Relaxed structures: LaCrH6

In LaCrH6, every Cr atom was replaced by Al, Co or Ir. Each began in the structure of LaCrH6, and the atoms and the lattice relaxed within its symmetry.

LaCrH6 (R-3m), spin-polarized, relaxed in PBEsol (our DFT code):
{"group": "R-3m", "cell": {"a": 4.607, "c": 11.697}, "sites": [["Cr", "3b", 0, 0, 0.5], ["H", "18h", 0.0194, 0.5097, 0.9126], ["La", "3a", 0, 0, 0]]}

LaCrH6 (R-3m), spin-polarized, relaxed in BLYP (VASP) (doubtful: it relaxed to a cell whose proportions differ from the given one's by over 8%):
{"group": "R-3m", "cell": {"a": 4.672, "c": 12.917}, "sites": [["Cr", "3b", 0, 0, 0.5], ["H", "18h", 0.0001, 0.5, 0.9134], ["La", "3a", 0, 0, 0]]}

LaCrH6 (R-3m), spin-polarized, relaxed in TM (VASP):
{"group": "R-3m", "cell": {"a": 4.62, "c": 11.879}, "sites": [["Cr", "3b", 0, 0, 0.5], ["H", "18h", 0.0172, 0.5086, 0.9123], ["La", "3a", 0, 0, 0]]}

LaCrH6 (R-3m), spin-polarized, relaxed in r2SCANh (our DFT code):
{"group": "R-3m", "cell": {"a": 4.629, "c": 12.429}, "sites": [["Cr", "3b", 0, 0, 0.5], ["H", "18h", 0.0069, 0.5034, 0.913], ["La", "3a", 0, 0, 0]]}

LaAlH6 (R-3m), unstable to distortion according to a learned potential, relaxed in PBEsol (our DFT code):
{"group": "R-3m", "cell": {"a": 4.526, "c": 12.266}, "sites": [["Al", "3b", 0, 0, 0.5], ["H", "18h", 0.0214, 0.5107, 0.9146], ["La", "3a", 0, 0, 0]]}

LaAlH6 (R-3m), unstable to distortion according to a learned potential, relaxed in BLYP (VASP):
{"group": "R-3m", "cell": {"a": 4.615, "c": 13.028}, "sites": [["Al", "3b", 0, 0, 0.5], ["H", "18h", 0.0064, 0.5032, 0.9126], ["La", "3a", 0, 0, 0]]}

LaAlH6 (R-3m), unstable to distortion according to a learned potential, relaxed in r2SCAN (our DFT code):
{"group": "R-3m", "cell": {"a": 4.568, "c": 12.608}, "sites": [["Al", "3b", 0, 0, 0.5], ["H", "18h", 0.012, 0.506, 0.9132], ["La", "3a", 0, 0, 0]]}

LaAlH6 (R-3m), unstable to distortion according to a learned potential, relaxed in TM (VASP):
{"group": "R-3m", "cell": {"a": 4.544, "c": 12.249}, "sites": [["Al", "3b", 0, 0, 0.5], ["H", "18h", 0.017, 0.5085, 0.9133], ["La", "3a", 0, 0, 0]]}

LaAlH6 (R-3m), unstable to distortion according to a learned potential, relaxed in r2SCANh (our DFT code):
{"group": "R-3m", "cell": {"a": 4.561, "c": 12.624}, "sites": [["Al", "3b", 0, 0, 0.5], ["H", "18h", 0.012, 0.506, 0.9131], ["La", "3a", 0, 0, 0]]}

LaCoH6 (R-3m), relaxed in BLYP (VASP):
{"group": "R-3m", "cell": {"a": 4.601, "c": 11.713}, "sites": [["Co", "3b", 0, 0, 0.5], ["H", "18h", 0.0138, 0.5069, 0.0933], ["La", "3a", 0, 0, 0]]}

LaCoH6 (R-3m), relaxed in TM (VASP):
{"group": "R-3m", "cell": {"a": 4.499, "c": 11.136}, "sites": [["Co", "3b", 0, 0, 0.5], ["H", "18h", 0.0003, 0.5001, 0.0936], ["La", "3a", 0, 0, 0]]}

LaCoH6 (R-3m), relaxed in r2SCANh (our DFT code):
{"group": "R-3m", "cell": {"a": 4.527, "c": 11.381}, "sites": [["Co", "3b", 0, 0, 0.5], ["H", "18h", 0.0099, 0.5049, 0.0941], ["La", "3a", 0, 0, 0]]}

LaIrH6 (R-3m), relaxed in PBEsol (our DFT code):
{"group": "R-3m", "cell": {"a": 4.622, "c": 11.633}, "sites": [["H", "18h", 0.0182, 0.5091, 0.9096], ["Ir", "3b", 0, 0, 0.5], ["La", "3a", 0, 0, 0]]}

LaIrH6 (R-3m), relaxed in BLYP (VASP):
{"group": "R-3m", "cell": {"a": 4.743, "c": 12.324}, "sites": [["H", "18h", 0.0038, 0.5019, 0.9101], ["Ir", "3b", 0, 0, 0.5], ["La", "3a", 0, 0, 0]]}

LaIrH6 (R-3m), relaxed in TM (VASP):
{"group": "R-3m", "cell": {"a": 4.632, "c": 11.685}, "sites": [["H", "18h", 0.0192, 0.5096, 0.909], ["Ir", "3b", 0, 0, 0.5], ["La", "3a", 0, 0, 0]]}

LaIrH6 (R-3m), relaxed in r2SCANh (our DFT code):
{"group": "R-3m", "cell": {"a": 4.669, "c": 11.913}, "sites": [["H", "18h", 0.0087, 0.5043, 0.9089], ["Ir", "3b", 0, 0, 0.5], ["La", "3a", 0, 0, 0]]}

LaIrH6 (R-3m), held on the lattice of LaCrH6, relaxed in PBEsol (our DFT code):
{"group": "R-3m", "cell": {"a": 4.607, "c": 11.697}, "sites": [["H", "18h", 0.0189, 0.5094, 0.9094], ["Ir", "3b", 0, 0, 0.5], ["La", "3a", 0, 0, 0]]}

LaIrH6 (R-3m), held on the lattice of LaCrH6, relaxed in BLYP (VASP) (doubtful: it relaxed to a cell whose proportions differ from the given one's by over 8%):
{"group": "R-3m", "cell": {"a": 4.672, "c": 12.917}, "sites": [["H", "18h", 0.0046, 0.5023, 0.9089], ["Ir", "3b", 0, 0, 0.5], ["La", "3a", 0, 0, 0]]}

LaIrH6 (R-3m), held on the lattice of LaCrH6, relaxed in r2SCAN (our DFT code):
{"group": "R-3m", "cell": {"a": 4.635, "c": 12.377}, "sites": [["H", "18h", 0.0085, 0.5042, 0.9082], ["Ir", "3b", 0, 0, 0.5], ["La", "3a", 0, 0, 0]]}

LaIrH6 (R-3m), held on the lattice of LaCrH6, relaxed in TM (VASP):
{"group": "R-3m", "cell": {"a": 4.619, "c": 11.886}, "sites": [["H", "18h", 0.0181, 0.509, 0.9089], ["Ir", "3b", 0, 0, 0.5], ["La", "3a", 0, 0, 0]]}

LaIrH6 (R-3m), held on the lattice of LaCrH6, relaxed in r2SCANh (our DFT code):
{"group": "R-3m", "cell": {"a": 4.629, "c": 12.429}, "sites": [["H", "18h", 0.008, 0.504, 0.9079], ["Ir", "3b", 0, 0, 0.5], ["La", "3a", 0, 0, 0]]}
